Crystal record: WRuO4 (P-6m2)

WRuO4 was modelled from WMoO4 (P-6m2; itself made from WS2 by substitution) by replacing Mo by Ru.

The geometry is from PBE+D3(BJ) (our DFT code, 420 eV cutoff) under symmetry constraints. Single-point runs followed with the hybrid HSE06 (our DFT code) and LDA (VASP). Values from r2SCAN+D3(BJ)-ATM (our DFT code) follow a separate relaxation.

Computing times, on virtual CPUs of a shared Intel Xeon (Granite Rapids) server
Method | k-points | One run
PBE+D3(BJ) (our DFT code) | 14×14×4 | 2.3 min on 2 CPUs
LDA (VASP) | 14×14×4 | not given
r2SCAN+D3(BJ)-ATM (our DFT code) | 14×14×4 | 2.1 min on 2 CPUs
HSE06 (our DFT code) | 8×8×2 | 4.1 min on 8 CPUs
One run is the wall time to compute the 6-atom cell from scratch, at fixed geometry with those k-points, plus any analysis of its bands, orbitals and charges, which differs between methods.

A machine-learned potential finds that this structure, once disturbed, distorts and gains at least 45 meV per atom. The density of states is a broadened average over interpolated bands, and can be 20% or more from the value at the Fermi level itself. Bulk WRuO4 was computed with parallel spins. At its relaxed geometry under PBE+D3(BJ), the lower of two antiparallel starts ends within 15 meV per magnetic atom, so the true order is left open.

The crystal is hexagonal, P-6m2 (No. 187), with a = 2.855 Å, c = 9.893 Å. Its sites are O 2i (2/3, 1/3, 0.381), 2g (0, 0, 0.124); Ru 1b (0, 0, 1/2); W 1e (2/3, 1/3, 0).

Formation energy (eV/atom): PBE+D3(BJ) gives −1.112
Spin moment per atom (μB): PBE+D3(BJ) gives 0.13, HSE06 gives 0.31, r2SCAN+D3(BJ)-ATM gives 0.29, LDA gives 0.08
Volume per atom (Å³): PBE+D3(BJ) gives 11.64
Density of states at E_F (states/eV per atom): PBE+D3(BJ) gives 0.62, r2SCAN+D3(BJ)-ATM gives 0.32, LDA gives 0.69
Highest phonon at Γ (cm⁻¹): PBE+D3(BJ) gives 701

It has no band gap in PBE+D3(BJ), and the states at the Fermi level are mainly Ru d and O p.

At 0 K, PBE+D3(BJ) finds it unstable, with imaginary vibration at the zone centre (down to 450i cm⁻¹).